Relaxed structures: ScSbSe2Te

Biaxial strain was applied to a sheet of ScSbSe2Te in its plane. Positive strain is tensile. Only the atoms relaxed in the strained cells.

A sheet of ScSbSe2Te, relaxed in PBE (GPAW):
5
Lattice="4.0587 0 0 -2.0294 3.515 0 0 0 19.8003" pbc="T T F"
Te 0 0 6.55
Sb 0 2.343 8.336
Se 2.029 1.172 10.274
Sc 0 0 11.994
Se 0 2.343 13.225

A sheet of ScSbSe2Te, +0.5% biaxial strain in its plane, relaxed in PBE (GPAW):
5
Lattice="4.0791 0 0 -2.0395 3.5326 0 0 0 19.8003" pbc="T T F"
Te 0 0 6.566
Sb 0 2.355 8.343
Se 2.04 1.178 10.274
Sc 0 0 11.988
Se 0 2.355 13.207

A sheet of ScSbSe2Te, +1% biaxial strain in its plane, relaxed in PBE (GPAW):
5
Lattice="4.0994 0 0 -2.0497 3.5502 0 0 0 19.8003" pbc="T T F"
Te 0 0 6.583
Sb 0 2.367 8.351
Se 2.05 1.183 10.274
Sc 0 0 11.983
Se 0 2.367 13.188

A sheet of ScSbSe2Te, +2% biaxial strain in its plane, relaxed in PBE (GPAW):
5
Lattice="4.14 0 0 -2.07 3.5853 0 0 0 19.8003" pbc="T T F"
Te 0 0 6.616
Sb 0 2.39 8.366
Se 2.07 1.195 10.274
Sc 0 0 11.971
Se 0 2.39 13.151
